Relaxed structures: SrAl2

One point defect at a time was put into SrAl2: Al vacancy; Sr-on-Al antisite; Sr vacancy. The perfect cell has 48 atoms. Its lattice was held, and the atoms relaxed.

A neutral Al vacancy in SrAl2 (Fd-3m), 48-atom cell, relaxed in r2SCAN:
{"group": "R-3m", "cell": {"a": 11.688, "c": 28.63}, "sites": [["Al", "3a", 0, 0, 0], ["Al", "9d", 0, 0.5, 0.5], ["Al", "9e", 0, 0.5, 0], ["Al", "18h", 0.0832, 0.1664, 0.9163], ["Al", "18h", 0.0837, 0.1675, 0.4119], ["Al", "36i", 0.0004, 0.2505, 0.7508], ["Sr", "6c", 0, 0, 0.187], ["Sr", "6c", 0, 0, 0.3092], ["Sr", "18h", 0.001, 0.5005, 0.6872], ["Sr", "18h", 0.0023, 0.5012, 0.1879]]}

A neutral Al vacancy in SrAl2 (Fd-3m), 48-atom cell, relaxed in PBEsol:
{"group": "R-3m", "cell": {"a": 11.592, "c": 28.395}, "sites": [["Al", "3a", 0, 0, 0], ["Al", "9d", 0, 0.5, 0.5], ["Al", "9e", 0, 0.5, 0], ["Al", "18h", 0.0832, 0.1664, 0.4125], ["Al", "18h", 0.0833, 0.1665, 0.9163], ["Al", "36i", 0.0002, 0.2505, 0.7507], ["Sr", "6c", 0, 0, 0.187], ["Sr", "6c", 0, 0, 0.3093], ["Sr", "18h", 0.0008, 0.5004, 0.6872], ["Sr", "18h", 0.0022, 0.5011, 0.1879]]}

A neutral Sr-on-Al antisite in SrAl2 (Fd-3m), 48-atom cell, relaxed in r2SCAN:
{"group": "R-3m", "cell": {"a": 11.688, "c": 28.63}, "sites": [["Al", "3a", 0, 0, 0], ["Al", "9d", 0, 0.5, 0.5], ["Al", "9e", 0, 0.5, 0], ["Al", "18h", 0.0831, 0.1662, 0.9172], ["Al", "18h", 0.0936, 0.1871, 0.4123], ["Al", "36i", 0.0056, 0.2505, 0.7502], ["Sr", "3b", 0, 0, 0.5], ["Sr", "6c", 0, 0, 0.1878], ["Sr", "6c", 0, 0, 0.3127], ["Sr", "18h", 0.0014, 0.5007, 0.6877], ["Sr", "18h", 0.0116, 0.5058, 0.8113]]}

A neutral Sr-on-Al antisite in SrAl2 (Fd-3m), 48-atom cell, relaxed in PBEsol:
{"group": "R-3m", "cell": {"a": 11.592, "c": 28.395}, "sites": [["Al", "3a", 0, 0, 0], ["Al", "9d", 0, 0.5, 0.5], ["Al", "9e", 0, 0.5, 0], ["Al", "18h", 0.0832, 0.1664, 0.9171], ["Al", "18h", 0.0903, 0.1806, 0.4117], ["Al", "36i", 0.004, 0.2502, 0.7503], ["Sr", "3b", 0, 0, 0.5], ["Sr", "6c", 0, 0, 0.1878], ["Sr", "6c", 0, 0, 0.3115], ["Sr", "18h", 0.0013, 0.5006, 0.6875], ["Sr", "18h", 0.0109, 0.5054, 0.8112]]}

A neutral Sr vacancy in SrAl2 (Fd-3m), 48-atom cell, relaxed in r2SCAN:
{"group": "F-43m", "cell": {"a": 16.53}, "sites": [["Al", "16e", 0.0626, 0.0626, 0.4374], ["Al", "16e", 0.0627, 0.0627, 0.9373], ["Al", "48h", 0.0602, 0.1869, 0.3131], ["Al", "48h", 0.061, 0.1862, 0.8138], ["Sr", "4c", 0.25, 0.25, 0.25], ["Sr", "16e", 0.1259, 0.1259, 0.1259], ["Sr", "16e", 0.1316, 0.1316, 0.6316], ["Sr", "24f", 0, 0, 0.2509]]}

A neutral Sr vacancy in SrAl2 (Fd-3m), 48-atom cell, relaxed in PBEsol:
{"group": "F-43m", "cell": {"a": 16.394}, "sites": [["Al", "16e", 0.0625, 0.0625, 0.4375], ["Al", "16e", 0.0627, 0.0627, 0.9373], ["Al", "48h", 0.0607, 0.1869, 0.3131], ["Al", "48h", 0.0613, 0.1865, 0.8135], ["Sr", "4c", 0.25, 0.25, 0.25], ["Sr", "16e", 0.1258, 0.1258, 0.1258], ["Sr", "16e", 0.1313, 0.1313, 0.6313], ["Sr", "24f", 0, 0, 0.251]]}
